Relaxed structures: In5PAs4

In In5PAs4, every P atom was replaced by N or Sb. Each began in the structure of In5PAs4, and the atoms and the lattice relaxed within its symmetry.

In5PAs4 (R3m), relaxed in LDA (CP2K):
{"group": "R3m", "cell": {"a": 4.246, "c": 52.012}, "sites": [["As", "3a", 0, 0, 0.0011], ["As", "3a", 0, 0, 0.1997], ["As", "3a", 0, 0, 0.6004], ["As", "3a", 0, 0, 0.799], ["In", "3a", 0, 0, 0.0514], ["In", "3a", 0, 0, 0.25], ["In", "3a", 0, 0, 0.4486], ["In", "3a", 0, 0, 0.6507], ["In", "3a", 0, 0, 0.8493], ["P", "3a", 0, 0, 0.3998]]}

In5NAs4 (R3m), relaxed in r2SCAN (VASP):
{"group": "R3m", "cell": {"a": 4.173, "c": 51.271}, "sites": [["As", "3a", 0, 0, 0.205], ["As", "3a", 0, 0, 0.3979], ["As", "3a", 0, 0, 0.8015], ["As", "3a", 0, 0, 0.9945], ["In", "3a", 0, 0, 0.1539], ["In", "3a", 0, 0, 0.3465], ["In", "3a", 0, 0, 0.5576], ["In", "3a", 0, 0, 0.7502], ["In", "3a", 0, 0, 0.943], ["N", "3a", 0, 0, 0.5999]]}

In5NAs4 (R3m), relaxed in PBEsol (VASP):
{"group": "R3m", "cell": {"a": 4.154, "c": 51.223}, "sites": [["As", "3a", 0, 0, 0.0056], ["As", "3a", 0, 0, 0.1986], ["As", "3a", 0, 0, 0.6022], ["As", "3a", 0, 0, 0.795], ["In", "3a", 0, 0, 0.0572], ["In", "3a", 0, 0, 0.2497], ["In", "3a", 0, 0, 0.442], ["In", "3a", 0, 0, 0.6535], ["In", "3a", 0, 0, 0.846], ["N", "3a", 0, 0, 0.3999]]}

In5NAs4 (R3m), relaxed in LDA (CP2K):
{"group": "R3m", "cell": {"a": 4.124, "c": 50.899}, "sites": [["As", "3a", 0, 0, 0.0056], ["As", "3a", 0, 0, 0.1986], ["As", "3a", 0, 0, 0.6022], ["As", "3a", 0, 0, 0.7951], ["In", "3a", 0, 0, 0.0572], ["In", "3a", 0, 0, 0.2498], ["In", "3a", 0, 0, 0.4421], ["In", "3a", 0, 0, 0.6535], ["In", "3a", 0, 0, 0.846], ["N", "3a", 0, 0, 0.3999]]}

In5SbAs4 (R3m), relaxed in r2SCAN (VASP):
{"group": "R3m", "cell": {"a": 4.383, "c": 53.748}, "sites": [["As", "3a", 0, 0, 0.2007], ["As", "3a", 0, 0, 0.5992], ["As", "3a", 0, 0, 0.8023], ["As", "3a", 0, 0, 0.9976], ["In", "3a", 0, 0, 0.0466], ["In", "3a", 0, 0, 0.25], ["In", "3a", 0, 0, 0.4531], ["In", "3a", 0, 0, 0.6484], ["In", "3a", 0, 0, 0.8516], ["Sb", "3a", 0, 0, 0.4004]]}
